Relaxed structures: Mo4Se3S5

One point defect at a time was put into Mo4Se3S5: Mo vacancy (site 1 of 4); Se-on-Mo antisite (site 1 of 4). The perfect cell has 24 atoms. Its lattice was held, and the atoms relaxed.

Mo4Se3S5 (Cm), relaxed in r2SCAN+D3(BJ) (VASP):
{"group": "Cm", "cell": {"a": 25.831, "b": 3.218, "c": 5.565, "beta": 101.86}, "sites": [["Mo", "2a", 0.1268, 0.5, 0.9675], ["Mo", "2a", 0.1269, 0, 0.4625], ["Mo", "2a", 0.3743, 0, 0.0362], ["Mo", "2a", 0.3744, 0.5, 0.5359], ["S", "2a", 0.0661, 0.5, 0.2402], ["S", "2a", 0.1869, 0, 0.8559], ["S", "2a", 0.188, 0.5, 0.3567], ["S", "2a", 0.3143, 0.5, 0.1458], ["S", "2a", 0.4342, 0, 0.7605], ["Se", "2a", 0.0595, 0, 0.7346], ["Se", "2a", 0.3068, 0, 0.6379], ["Se", "2a", 0.442, 0.5, 0.2664]]}

A neutral Mo vacancy (site 1 of 4) in Mo4Se3S5 (Cm), 24-atom cell, relaxed in r2SCAN+D3(BJ) (VASP):
23
Lattice="3.218 -5.5648 -0.0283 -3.218 -5.5648 -0.0283 1.609 2.7194 -12.6259" pbc="T T T"
Se 1.615 -4.634 -11.193
Se 1.606 0.933 -11.168
S 0.008 -1.854 -10.998
S 3.214 -1.852 -10.994
Mo 1.611 -6.513 -9.493
Mo 0.002 -3.708 -9.488
Mo 3.219 -3.7 -9.477
Mo 1.611 -0.944 -9.458
S -1.606 -4.644 -7.965
S 1.61 -4.649 -7.967
S 0.003 -7.429 -7.942
S 0.001 -1.884 -7.936
Se 1.971 -6.374 -5.025
Se 1.248 -0.809 -4.996
S -0.001 -3.817 -4.636
S -0.002 -8.966 -4.401
Mo -1.703 -4.665 -3.165
Mo 1.702 -4.665 -3.166
Mo -0.002 -1.941 -3.094
S 1.526 -6.687 -1.855
S -1.54 -6.684 -1.843
Se -0.001 -3.877 -1.461
Se 0 -9.659 -1.288

A neutral Mo vacancy (site 1 of 4) in Mo4Se3S5 (Cm), 24-atom cell, relaxed in PBE+D3(BJ) (VASP):
23
Lattice="3.1962 -5.5257 -0.0283 -3.1962 -5.5257 -0.0283 1.5981 2.699 -12.3607" pbc="T T T"
Se 1.604 -4.601 -11.012
Se 1.594 0.93 -10.99
S 0.007 -1.841 -10.809
S 3.191 -1.838 -10.804
Mo 1.599 -6.466 -9.293
Mo 0.002 -3.684 -9.289
Mo 3.196 -3.674 -9.276
Mo 1.599 -0.934 -9.258
S -1.596 -4.609 -7.752
S 1.598 -4.614 -7.753
S 0.001 -7.376 -7.732
S 0 -1.874 -7.729
Se 1.914 -6.343 -4.951
Se 1.277 -0.816 -4.925
S -0.002 -3.773 -4.595
S -0.002 -8.891 -4.345
Mo -1.677 -4.635 -3.105
Mo 1.673 -4.634 -3.106
Mo 0 -1.934 -3.029
S -1.496 -6.649 -1.774
S 1.501 -6.645 -1.768
Se -0.002 -3.848 -1.375
Se -0.002 -9.591 -1.221

A neutral Se-on-Mo antisite (site 1 of 4) in Mo4Se3S5 (Cm), 24-atom cell, relaxed in r2SCAN+D3(BJ) (VASP):
24
Lattice="3.218 -5.5648 -0.0283 -3.218 -5.5648 -0.0283 1.609 2.7194 -12.6259" pbc="T T T"
Se 1.602 -4.632 -11.166
Se 1.605 0.933 -11.143
S -0.007 -1.855 -10.985
S 3.209 -1.854 -10.984
Mo 1.602 -6.513 -9.475
Mo -0.008 -3.702 -9.462
Mo 3.212 -3.702 -9.462
Mo 1.599 -0.946 -9.446
S -0.01 -7.433 -7.935
S 1.603 -4.651 -7.945
S -1.616 -4.648 -7.947
S -0.01 -1.872 -7.906
Se 1.624 -6.436 -4.962
Se 1.468 -0.888 -4.981
S 3.105 -3.778 -4.723
S -0.046 -3.743 -4.694
Mo -1.698 -4.717 -3.218
Mo 1.554 -4.66 -3.191
Mo -0.017 -1.847 -3.196
Se 0.563 -7.773 -3.094
S -1.599 -6.567 -1.808
S 1.698 -6.423 -1.574
Se -0.059 -3.756 -1.497
Se -0.068 -9.459 -1.398

A neutral Se-on-Mo antisite (site 1 of 4) in Mo4Se3S5 (Cm), 24-atom cell, relaxed in PBE+D3(BJ) (VASP):
24
Lattice="3.1962 -5.5257 -0.0283 -3.1962 -5.5257 -0.0283 1.5981 2.699 -12.3607" pbc="T T T"
Se 1.591 -4.599 -10.988
Se 1.595 0.927 -10.965
S -0.007 -1.845 -10.8
S 3.186 -1.842 -10.798
Mo 1.591 -6.467 -9.278
Mo -0.008 -3.679 -9.263
Mo 3.191 -3.68 -9.263
Mo 1.587 -0.939 -9.248
S -0.01 -7.383 -7.729
S -1.605 -4.618 -7.735
S 1.592 -4.619 -7.735
S -0.009 -1.861 -7.699
Se 1.627 -6.39 -4.927
Se 1.485 -0.897 -4.906
S 3.088 -3.761 -4.679
S -0.052 -3.71 -4.642
Mo -1.68 -4.681 -3.149
Mo 1.533 -4.623 -3.127
Mo -0.018 -1.836 -3.121
Se 0.532 -7.703 -3.031
S -1.585 -6.524 -1.711
S 1.685 -6.37 -1.491
Se -0.064 -3.726 -1.409
Se -0.066 -9.401 -1.311
